Relaxed structures: KF

In KF, every K atom was replaced by Rb or Ag. Each began in the structure of KF, and the atoms and the lattice relaxed within its symmetry.

RbF (Fm-3m), held on the lattice of KF, relaxed in PBEsol (Quantum ESPRESSO):
{"group": "Fm-3m", "cell": {"a": 5.299}, "sites": [["F", "4b", 0, 0, 0.5], ["Rb", "4a", 0, 0, 0]]}
